Computed properties of LiAgHgSiSe4 (Pc)

This crystal was derived from Cu2HgSiSe4 (Pmn21) by replacing Cu by Li, then replacing 50% of the Li by Ag in an ordered pattern.

Method
We optimised the atoms and lattice with plane-wave PBEsol in VASP, keeping the symmetry. We then ran the hybrid HSE06 (VASP) on the result. For comparison we relaxed it with the machine-learned potential PET-MAD-S 1.6.

Computing times, on virtual CPUs of a shared AMD EPYC server
Method | k-points | One run
PBEsol (VASP) | 3×4×4 | 4.4 min on 2 CPUs
r2SCAN (VASP) | 3×4×4 | 5.2 min on 4 CPUs
TM (VASP) | 3×4×4 | 5.2 min on 4 CPUs
M06-SX (VASP) | 2×2×2 | 4.4 min on 16 CPUs
HSE06 (VASP) | 2×2×2 | 3.4 min on 16 CPUs
PET-MAD-S 1.6 | n/a | under 1 s on 1 CPU
One run is the wall time to compute the 16-atom cell from scratch, at fixed geometry with those k-points, plus any analysis of its bands, orbitals and charges, which differs between methods.

Spin-orbit coupling is left out of the properties listed below, though the crystal holds Hg.

Properties
Property | Method and value
Band gap (eV) | PBEsol gives 0.76, HSE06 gives 1.80
Formation energy (eV/atom) | PBEsol gives −0.476, PET-MAD-S 1.6 gives −0.586
Volume per atom (Å³) | PBEsol gives 24.40, PET-MAD-S 1.6 gives 25.02
Bulk modulus (GPa) | PET-MAD-S 1.6 gives 41

In PBEsol the gap is direct; the valence edge is mainly Se p and Ag d; the conduction edge is mainly Se s, Hg s and Se p.

Stability
At 0 K, PET-MAD-S 1.6 finds no imaginary vibration in a supercell of 32 atoms.

Structure
data_LiAgHgSiSe4
_symmetry_space_group_name_H-M 'Pc'
_symmetry_Int_Tables_number 7
_cell_length_a 6.786
_cell_length_b 7.163
_cell_length_c 10.505
_cell_angle_alpha 90
_cell_angle_beta 130.13
_cell_angle_gamma 90
loop_
_atom_site_label
_atom_site_fract_x
_atom_site_fract_y
_atom_site_fract_z
Si1 0.492 0.6749 0.0011
Ag1 0.2582 0.1763 0.7511
Li1 0.7413 0.1751 0.2415
Se1 0.8178 0.3062 0.4898
Se2 0.3901 0.3725 0.0042
Se3 0.6176 0.1634 0.7313
Se4 0.1446 0.1671 0.2741
Hg1 0.9997 0.361 0.007